Relaxed structures: CsKSBr3I3

In CsKSBr3I3, one Cs atom in 4 was replaced by Rb or Ba. All runs used one cell of 36 atoms, in which the atoms and the lattice relaxed.

Rb substituting for Cs in CsKSBr3I3 (R3m), 1 in 4, relaxed in PBEsol (VASP):
{"group": "R3m", "cell": {"a": 15.248, "c": 18.742}, "sites": [["Br", "9b", 0.0782, 0.1564, 0.9197], ["Br", "9b", 0.1788, 0.0894, 0.5829], ["Br", "18c", 0.01, 0.2534, 0.2504], ["Cs", "9b", 0.1668, 0.3336, 0.5803], ["I", "9b", 0.0835, 0.167, 0.4107], ["I", "9b", 0.1643, 0.0822, 0.0815], ["I", "18c", 0.0838, 0.4153, 0.4115], ["K", "3a", 0, 0, 0.7698], ["K", "9b", 0.0002, 0.5001, 0.766], ["Rb", "3a", 0, 0, 0.2479], ["S", "3a", 0, 0, 0.9993], ["S", "9b", 0.001, 0.5005, 0.9961]]}

Ba substituting for Cs in CsKSBr3I3 (R3m), 1 in 4, relaxed in PBEsol (VASP):
{"group": "R3m", "cell": {"a": 15.108, "c": 18.603}, "sites": [["Ba", "3a", 0, 0, 0.2516], ["Br", "9b", 0.0805, 0.161, 0.9206], ["Br", "9b", 0.1853, 0.0927, 0.5772], ["Br", "18c", 0.0011, 0.2374, 0.2512], ["Cs", "9b", 0.1676, 0.3353, 0.58], ["I", "9b", 0.0813, 0.1626, 0.414], ["I", "9b", 0.1641, 0.0821, 0.0869], ["I", "18c", 0.0821, 0.4148, 0.411], ["K", "3a", 0, 0, 0.7733], ["K", "9b", 0.001, 0.5005, 0.7587], ["S", "3a", 0, 0, 0.0005], ["S", "9b", 0.0045, 0.5023, 0.9965]]}
